Tetragonal TiPd8 from first principles

The starting structure is a calculated one from the Alexandria database (agm002191296).

Method
We optimised the atoms and lattice with plane-wave r2SCAN in VASP, keeping the symmetry. We then ran the hybrid HSE06 (VASP) on the result. For comparison we relaxed it with PBEsol (VASP) and the machine-learned potential MACE-MPA-0.

Computing times, on virtual CPUs of a shared Intel Xeon server
Method | k-points | One run
r2SCAN (VASP) | 8×8×8 | not given
r2SCAN (GPAW) | 8×8×8 | 9.5 min on 8 CPUs
PBEsol (VASP) | 8×8×8 | not given
MS-PBEl (VASP) | 8×8×8 | not given
HSE06 (VASP) | 8×8×8 | not given
MACE-MPA-0 | n/a | under 1 s on 1 CPU
One run is the wall time to compute the 9-atom cell from scratch, at fixed geometry with those k-points, plus any analysis of its bands, orbitals and charges, which differs between methods. HSE06 (VASP) takes its exact exchange from every second k-point along each axis.

HSE06 tends to make a metal's bands too wide and its moments too large, so a GGA is often nearer to measurement. The density of states is a broadened average over interpolated bands, and can be 20% or more from the value at the Fermi level itself.

Structure
The crystal is tetragonal (I4/mmm). Its primitive cell in POSCAR format:
TiPd8
1.0
-4.1494 4.1494 1.9462
4.1494 -4.1494 1.9462
4.1494 4.1494 -1.9462
Ti Pd
1 8
Direct
0 0 0
0.3366 0.3366 0.6733
0.6634 0.6634 0.3267
0.3366 0.6634 0
0.6634 0.3366 0
0 0.3294 0.3294
0 0.6706 0.6706
0.3294 0 0.3294
0.6706 0 0.6706

Stability
At 0 K, PBEsol finds no imaginary vibration at the zone centre.

Properties
Property | Method and value
Formation energy (eV/atom) | r2SCAN gives −0.366, PBEsol gives −0.361, MACE-MPA-0 gives −0.337
Volume per atom (Å³) | r2SCAN gives 14.89, PBEsol gives 14.47, MACE-MPA-0 gives 15.32
Bulk modulus (GPa) | MACE-MPA-0 gives 163
Density of states at E_F (states/eV per atom) | r2SCAN gives 0.93, HSE06 gives 0.57, PBEsol gives 0.97
Highest phonon at Γ (cm⁻¹) | PBEsol gives 217, MACE-MPA-0 gives 191

It has no band gap in r2SCAN, and the states at the Fermi level are mainly Pd d. It has none in HSE06 either.